Trigonal CoPd2Pt4 from first principles

CoPd2Pt4 was modelled from CoPd2Ni4 (R3m; itself made from Ni by substitution) by replacing Ni by Pt.

The geometry is from PBEsol (VASP, 500 eV cutoff) under symmetry constraints. Single-point runs followed with r2SCAN (VASP). Values from the machine-learned potential MACE-MPA-0 follow a separate relaxation.

Computing times, on virtual CPUs of a shared Intel Xeon server
Method | k-points | One run
PBEsol (VASP) | 15×15×15 | not given
r2SCAN (VASP) | 15×15×15 | not given
MACE-MPA-0 | n/a | under 1 s on 1 CPU
PBEsol+DMFT (w2dynamics) | 14×14×14 | 17 min on 16 CPUs
One run is the wall time to compute the 7-atom cell from scratch, at fixed geometry with those k-points, plus any analysis of its bands, orbitals and charges, which differs between methods. DMFT's k-points and times are for primitive cells, which can have fewer atoms, and one run covers its bands and all the iterations of its loop.

The density of states is a broadened average over interpolated bands, and can be 20% or more from the value at the Fermi level itself. The spins were started parallel, and another order may lie lower.

Trigonal, R3m (No. 160, hexagonal axes), with a = 2.723 Å, c = 46.865 Å
Co 3a (0, 0, 0.8576)
Pt 3a (0, 0, 0.7143), 3a (0, 0, 0.4306), 3a (0, 0, 0.1474), 3a (0, 0, 0.2835)
Pd 3a (0, 0, 0.9991), 3a (0, 0, 0.5676)

At 0 K, MACE-MPA-0 finds it unstable, with imaginary vibration in a supercell of 28 atoms (down to 34i cm⁻¹).

Property | PBEsol | MACE-MPA-0 | r2SCAN
Spin moment per atom (μB) | 0.40 | n/a | 0.49
Volume per atom (Å³) | 14.33 | 15.07 | n/a
Bulk modulus (GPa) | n/a | 219 | n/a
Density of states at E_F (states/eV per atom) | 1.43 | n/a | 1.22

It has no band gap in PBEsol, and the states at the Fermi level are mainly Pt d and Pd d. Dynamical mean-field theory (PBEsol+DMFT in w2dynamics; U = 7.3 eV and J = 0.88 eV on Co d; U = 5.1 eV and J = 0.7 eV on Pd d) describes the paramagnet at 600 K. Such results depend on U and J. The paramagnet is a metal whose quasiparticles are damped, so its mass enhancement is rough. It has a mass enhancement of 2.1 and unscreened d moments of up to 1.6 μB.